Crystal record: Cd3Be2S4Se (R3m)

Cd3Be2S4Se was modelled from Cd3Zn2S4Se (R3m; itself made from CdS by substitution) by replacing Zn by Be.

Our DFT code relaxed the cell in HSE06, with our DFT code's soft PAW datasets, plane waves to 420 eV, Gaussian smearing of 0.02 eV, and energies, forces and stresses corrected to twice the k-points along each axis by r2SCAN's change. That geometry also served for the hybrid DD-RSH-CAM+SOC (our DFT code). A copy was also relaxed with r2SCAN (our DFT code).

Computing times, on virtual CPUs of a shared AMD EPYC server
Method | k-points | One run
HSE06 (our DFT code) | 4×4×4 | 75 s on 2 CPUs
r2SCAN (our DFT code) | 7×7×7 | 1.9 min on 1 CPU
mBJ (VASP) | 7×7×7 | not given
DD-RSH-CAM+SOC (our DFT code) | 4×4×4 | 3.4 min on 8 CPUs
One run is the wall time to compute the 10-atom cell from scratch, at fixed geometry with those k-points, plus any analysis of its bands, orbitals and charges, which differs between methods. One run of DD-RSH-CAM+SOC (our DFT code) leaves out the run for its permittivity. Semilocal runs correct the energies, forces and stresses of HSE06 (our DFT code) for a coarse k-mesh, and a single run's time leaves them out.

The formation energy's elemental references include the S8 molecule. DD-RSH-CAM is a range-separated dielectric-dependent hybrid on PBE, with full exact exchange at short range and a share 1/ε∞ at long range. Its range is here the published mean, and isn't fitted. By the cell's electronic permittivity in r2SCAN, 1/ε∞ is 17.8%. The HSE06 k-mesh is coarse, which can put its gap about 0.05 eV off.

The crystal is trigonal (R3m). Its primitive cell in fractional coordinates:
a, b, c = 3.877, 3.877, 16.569 Å; α, β, γ = 90°, 96.72°, 120°
S 0.076 0.538 0.6141
S 0.3005 0.1503 0.4508
S 0.5256 0.7628 0.2883
S 0.7136 0.3568 0.0704
Be 0.3844 0.1922 0.5765
Be 0.6089 0.8045 0.4134
Se 0.8965 0.9483 0.8448
Cd 0.002 0.001 0.0029
Cd 0.1777 0.5888 0.7665
Cd 0.8148 0.4074 0.2223

At 0 K, HSE06 finds no imaginary vibration at the zone centre, though PBEsol in our DFT code finds a vibration that is very soft or unstable.

Band gap (eV): HSE06 gives 1.74, r2SCAN gives 1.26, DD-RSH-CAM+SOC gives 2.04
Formation energy (eV/atom): HSE06 gives −0.769, r2SCAN gives −0.811
Volume per atom (Å³): HSE06 gives 21.38, r2SCAN gives 21.38
Harmonic-mean electron mass (m_e): r2SCAN gives 0.217

In HSE06 the gap is direct. mBJ in the program VASP disagrees on the harmonic-mean electron mass, giving 0.318 m_e. SG4 typically makes a semiconductor's gap 1.2 eV too narrow. SG4 in the program VASP disagrees on the band gap, giving 0.73 eV.